Relaxed structures: Nb4N5

In Nb4N5, one Nb atom in 16 was replaced by Ag, Sn or Hf. All runs used one cell of 36 atoms, in which the atoms and the lattice relaxed.

Nb4N5 (I4/m), relaxed in HSE12s:
{"group": "I4/m", "cell": {"a": 6.824, "c": 4.239}, "sites": [["N", "2a", 0, 0, 0], ["N", "8h", 0.0924, 0.692, 0.5], ["Nb", "8h", 0.1055, 0.7168, 0]]}

Ag substituting for Nb in Nb4N5 (I4/m), 1 in 16, relaxed in r2SCAN:
36
Lattice="-0.0049 -6.9169 -4.2777 6.9751 0.0049 -4.2777 6.9751 0.0049 4.2777" pbc="T T T"
N 9.278 -6.193 -6.55
N 6.322 -4.749 -6.38
N 13.908 -6.878 -4.278
Ag 8.763 -6.361 -4.278
Nb 1.899 -6.16 -4.278
N 4.264 -5.611 -4.278
N 11.181 -5.534 -4.278
Nb 6.273 -5.093 -4.278
N 8.225 -4.022 -4.278
N 5.638 -2.763 -4.278
Nb 7.699 -1.943 -4.278
Nb 11.212 -5.411 -2.248
N 6.322 -4.749 -2.175
Nb 8.504 -4.105 -2.17
N 10.483 -3.456 -2.169
Nb 5.447 -2.7 -2.17
N 7.6 -2.092 -2.155
Nb 2.771 -1.493 -2.19
N 4.795 -0.64 -2.153
Nb 1.529 -4.11 -2.108
N 3.508 -3.461 -2.109
Nb 12.422 -2.695 -2.108
Nb 9.746 -1.488 -2.088
N 9.278 -6.193 -2.005
Nb 4.236 -5.416 -2.029
Nb 6.289 -4.901 0
N 8.402 -4.137 0
N 5.691 -2.778 0
Nb 7.812 -2.151 0
N 9.857 -1.459 0
N 2.766 -1.317 0
Nb 4.821 -0.812 0
Nb 11.962 -0.675 0
N 6.694 -0.046 0
N 7.6 -2.092 2.155
N 4.795 -0.64 2.153

Ag substituting for Nb in Nb4N5 (I4/m), 1 in 16, relaxed in PBEsol:
36
Lattice="-0.0085 -6.8498 -4.2624 6.908 0.0085 -4.2624 6.908 0.0085 4.2624" pbc="T T T"
N 9.164 -6.145 -6.502
N 6.271 -4.723 -6.368
Ag 8.664 -6.31 -4.262
Nb 1.913 -6.097 -4.262
N 4.183 -5.539 -4.262
N 11.086 -5.467 -4.262
Nb 6.211 -4.997 -4.262
N 8.16 -3.979 -4.262
N 5.564 -2.759 -4.262
Nb 7.615 -1.918 -4.262
Nb 11.1 -5.351 -2.222
N 6.271 -4.723 -2.157
Nb 8.401 -4.08 -2.155
N 10.37 -3.411 -2.151
Nb 5.412 -2.678 -2.164
Nb 2.745 -1.46 -2.178
Nb 1.493 -4.089 -2.107
N 3.462 -3.42 -2.111
Nb 12.32 -2.67 -2.098
N 7.53 -2.05 -2.144
Nb 9.653 -1.452 -2.084
N 4.766 -0.628 -2.141
N 9.164 -6.145 -2.023
Nb 4.192 -5.359 -2.04
N 6.871 -6.807 0
Nb 6.242 -4.838 0
N 8.344 -4.083 0
N 5.612 -2.748 0
Nb 7.711 -2.112 0
N 9.766 -1.453 0
N 2.741 -1.324 0
Nb 4.774 -0.79 0
Nb 11.828 -0.666 0
N 6.639 -0.042 0
N 7.53 -2.05 2.144
N 4.766 -0.628 2.141

Sn substituting for Nb in Nb4N5 (I4/m), 1 in 16, relaxed in r2SCAN:
36
Lattice="-0.0153 -6.9096 -4.2835 6.9233 0.0154 -4.2835 6.9233 0.0154 4.2835" pbc="T T T"
N 9.097 -6.211 -6.422
N 6.275 -4.764 -6.432
N 6.934 -6.866 -4.283
Nb 1.924 -6.191 -4.283
Sn 8.95 -6.12 -4.283
N 4.054 -5.569 -4.283
N 11.061 -5.579 -4.283
Nb 6.129 -4.954 -4.283
N 8.187 -4.105 -4.283
N 5.573 -2.803 -4.283
Nb 7.632 -1.969 -4.283
N 6.926 0.005 -4.283
Nb 1.474 -4.151 -2.257
Nb 4.207 -5.411 -2.201
N 3.458 -3.468 -2.156
Nb 5.413 -2.716 -2.158
N 7.554 -2.116 -2.152
Nb 9.668 -1.52 -2.154
N 9.097 -6.211 -2.145
Nb 11.131 -5.396 -2.083
N 6.275 -4.764 -2.135
N 10.382 -3.453 -2.127
Nb 12.337 -2.701 -2.126
Nb 2.745 -1.535 -2.13
N 4.777 -0.645 -2.142
Nb 8.398 -4.136 -2.026
Nb 6.198 -4.927 0
N 8.284 -4.068 0
N 5.579 -2.828 0
Nb 7.536 -1.909 0
N 2.788 -1.319 0
N 9.707 -1.265 0
Nb 4.979 -0.705 0
Nb 11.905 -0.69 0
N 4.777 -0.645 2.142
N 7.554 -2.116 2.152

Sn substituting for Nb in Nb4N5 (I4/m), 1 in 16, relaxed in PBEsol:
36
Lattice="-0.0108 -6.8535 -4.2677 6.8721 0.0108 -4.2677 6.8721 0.0108 4.2677" pbc="T T T"
N 9.023 -6.176 -6.407
N 6.237 -4.744 -6.406
N 6.871 -6.833 -4.268
Nb 1.935 -6.144 -4.268
Sn 8.866 -6.09 -4.268
N 4.029 -5.516 -4.268
N 10.975 -5.529 -4.268
Nb 6.086 -4.907 -4.268
N 8.137 -4.061 -4.268
N 5.521 -2.784 -4.268
Nb 7.569 -1.953 -4.268
Nb 4.176 -5.378 -2.18
Nb 1.463 -4.108 -2.229
N 9.023 -6.176 -2.129
Nb 11.048 -5.367 -2.087
N 6.237 -4.744 -2.13
N 3.438 -3.438 -2.143
N 10.31 -3.428 -2.124
Nb 5.39 -2.701 -2.148
Nb 12.262 -2.69 -2.119
N 7.498 -2.08 -2.146
Nb 2.725 -1.51 -2.119
Nb 9.597 -1.499 -2.149
N 4.758 -0.641 -2.135
Nb 8.335 -4.097 -2.039
N 6.863 -6.838 0
Nb 6.158 -4.864 0
N 8.243 -4.052 0
N 5.51 -2.804 0
Nb 7.499 -1.942 0
N 2.775 -1.33 0
N 9.645 -1.286 0
Nb 4.926 -0.705 0
Nb 11.809 -0.689 0
N 7.498 -2.08 2.146
N 4.758 -0.641 2.135

Sn substituting for Nb in Nb4N5 (I4/m), 1 in 16, relaxed in HSE06:
36
Lattice="-0.0167 -6.8642 -4.2618 6.8758 0.0168 -4.2618 6.8758 0.0168 4.2618" pbc="T T T"
N 9.03 -6.172 -6.389
N 6.233 -4.735 -6.396
N 6.886 -6.814 -4.262
Nb 1.915 -6.143 -4.262
Sn 8.89 -6.071 -4.262
N 4.023 -5.52 -4.262
N 10.982 -5.538 -4.262
Nb 6.082 -4.923 -4.262
N 8.125 -4.069 -4.262
N 5.529 -2.787 -4.262
Nb 7.581 -1.951 -4.262
N 6.883 0.006 -4.262
Nb 1.456 -4.132 -2.255
Nb 4.181 -5.378 -2.188
Nb 5.372 -2.697 -2.15
N 9.03 -6.172 -2.135
Nb 11.056 -5.361 -2.073
N 6.233 -4.735 -2.128
N 3.431 -3.447 -2.143
N 10.307 -3.43 -2.119
Nb 12.248 -2.68 -2.111
N 7.495 -2.105 -2.141
Nb 2.723 -1.526 -2.123
Nb 9.599 -1.51 -2.139
N 4.746 -0.636 -2.132
Nb 8.332 -4.115 -2.007
Nb 6.157 -4.893 0
N 8.24 -4.029 0
N 5.545 -2.811 0
Nb 7.485 -1.887 0
N 2.773 -1.31 0
N 9.647 -1.26 0
Nb 4.945 -0.699 0
Nb 11.825 -0.682 0
N 7.495 -2.105 2.141
N 4.746 -0.636 2.132

Hf substituting for Nb in Nb4N5 (I4/m), 1 in 16, relaxed in r2SCAN:
36
Lattice="-0.0085 -6.9028 -4.2778 6.9101 0.0085 -4.2778 6.9101 0.0085 4.2778" pbc="T T T"
N 9.06 -6.231 -6.431
N 6.264 -4.759 -6.422
N 6.913 -6.873 -4.278
Nb 1.933 -6.195 -4.278
Hf 8.931 -6.151 -4.278
N 4.066 -5.572 -4.278
N 11.041 -5.56 -4.278
Nb 6.148 -4.961 -4.278
N 8.205 -4.101 -4.278
N 5.573 -2.803 -4.278
Nb 7.629 -1.984 -4.278
N 6.904 -0.012 -4.278
Nb 4.184 -5.4 -2.17
Nb 1.493 -4.144 -2.196
N 9.06 -6.231 -2.125
Nb 11.094 -5.392 -2.108
N 6.264 -4.759 -2.133
Nb 8.403 -4.135 -2.082
N 3.457 -3.452 -2.147
N 10.367 -3.444 -2.131
Nb 5.41 -2.715 -2.14
Nb 12.32 -2.707 -2.138
N 7.541 -2.11 -2.139
Nb 2.726 -1.504 -2.131
Nb 9.636 -1.495 -2.147
N 4.77 -0.641 -2.138
Nb 6.189 -4.963 0
N 8.246 -4.084 0
N 5.579 -2.819 0
Nb 7.569 -1.922 0
N 2.797 -1.332 0
N 9.708 -1.324 0
Nb 4.966 -0.706 0
Nb 11.853 -0.712 0
N 7.541 -2.11 2.139
N 4.77 -0.641 2.138

Hf substituting for Nb in Nb4N5 (I4/m), 1 in 16, relaxed in PBEsol:
36
Lattice="-0.0064 -6.8459 -4.2614 6.8553 0.0064 -4.2614 6.8553 0.0064 4.2614" pbc="T T T"
N 8.974 -6.188 -6.409
N 6.219 -4.739 -6.395
N 6.85 -6.831 -4.261
Nb 1.938 -6.144 -4.261
Hf 8.853 -6.115 -4.261
N 4.038 -5.513 -4.261
N 10.952 -5.501 -4.261
Nb 6.108 -4.909 -4.261
N 8.156 -4.059 -4.261
N 5.515 -2.784 -4.261
Nb 7.562 -1.967 -4.261
N 6.851 -0.003 -4.261
Nb 4.148 -5.364 -2.151
Nb 1.471 -4.112 -2.169
N 8.974 -6.188 -2.114
Nb 11.003 -5.358 -2.11
N 6.219 -4.739 -2.127
Nb 8.327 -4.105 -2.092
N 3.429 -3.423 -2.135
N 10.285 -3.416 -2.126
Nb 5.379 -2.7 -2.131
Nb 12.234 -2.693 -2.13
N 7.482 -2.077 -2.133
Nb 2.709 -1.479 -2.126
Nb 9.564 -1.472 -2.135
N 4.749 -0.635 -2.131
Nb 6.146 -4.902 0
N 8.198 -4.053 0
N 5.516 -2.795 0
Nb 7.52 -1.933 0
N 2.778 -1.336 0
N 9.639 -1.343 0
Nb 4.91 -0.703 0
Nb 11.751 -0.705 0
N 7.482 -2.077 2.133
N 4.749 -0.635 2.131

Hf substituting for Nb in Nb4N5 (I4/m), 1 in 16, relaxed in HSE12s:
36
Lattice="-0.0112 -6.8484 -4.2435 6.853 0.0112 -4.2435 6.853 0.0112 4.2435" pbc="T T T"
N 8.986 -6.18 -6.386
N 6.214 -4.717 -6.369
N 6.849 -6.817 -4.243
Nb 1.916 -6.141 -4.243
Hf 8.858 -6.096 -4.243
N 4.027 -5.526 -4.243
N 10.949 -5.51 -4.243
Nb 6.087 -4.924 -4.243
N 8.13 -4.058 -4.243
N 5.527 -2.781 -4.243
Nb 7.567 -1.964 -4.243
N 6.85 -0.009 -4.243
Nb 1.481 -4.107 -2.179
N 8.986 -6.18 -2.101
Nb 4.152 -5.359 -2.149
Nb 11.005 -5.348 -2.094
N 6.214 -4.717 -2.118
Nb 8.334 -4.096 -2.064
N 3.431 -3.426 -2.129
N 10.284 -3.415 -2.114
Nb 5.365 -2.688 -2.124
Nb 12.218 -2.677 -2.119
N 7.468 -2.089 -2.122
Nb 2.696 -1.497 -2.112
Nb 9.549 -1.486 -2.131
N 4.727 -0.634 -2.121
Nb 6.132 -4.925 0
N 8.173 -4.047 0
N 5.538 -2.796 0
Nb 7.509 -1.903 0
N 2.775 -1.321 0
N 9.634 -1.313 0
Nb 4.924 -0.7 0
Nb 11.758 -0.7 0
N 7.468 -2.089 2.122
N 4.727 -0.634 2.121

Hf substituting for Nb in Nb4N5 (I4/m), 1 in 16, relaxed in HSE06:
36
Lattice="-0.0113 -6.8619 -4.2554 6.8658 0.0113 -4.2554 6.8658 0.0113 4.2554" pbc="T T T"
N 8.999 -6.193 -6.402
N 6.227 -4.73 -6.387
N 6.863 -6.831 -4.255
Nb 1.921 -6.155 -4.255
Hf 8.874 -6.109 -4.255
N 4.033 -5.533 -4.255
N 10.968 -5.517 -4.255
Nb 6.1 -4.932 -4.255
N 8.148 -4.066 -4.255
N 5.533 -2.788 -4.255
Nb 7.581 -1.968 -4.255
N 6.862 -0.009 -4.255
Nb 4.159 -5.369 -2.156
Nb 1.481 -4.117 -2.189
N 8.999 -6.193 -2.109
Nb 11.025 -5.358 -2.099
N 6.227 -4.73 -2.124
Nb 8.347 -4.106 -2.067
N 3.436 -3.432 -2.135
N 10.302 -3.421 -2.121
Nb 5.375 -2.695 -2.13
Nb 12.241 -2.683 -2.125
N 7.482 -2.091 -2.129
Nb 2.701 -1.498 -2.119
Nb 9.567 -1.487 -2.136
N 4.739 -0.634 -2.127
Nb 6.145 -4.933 0
N 8.195 -4.053 0
N 5.545 -2.803 0
Nb 7.524 -1.907 0
N 2.783 -1.326 0
N 9.654 -1.318 0
Nb 4.932 -0.701 0
Nb 11.779 -0.701 0
N 7.482 -2.091 2.129
N 4.739 -0.634 2.127
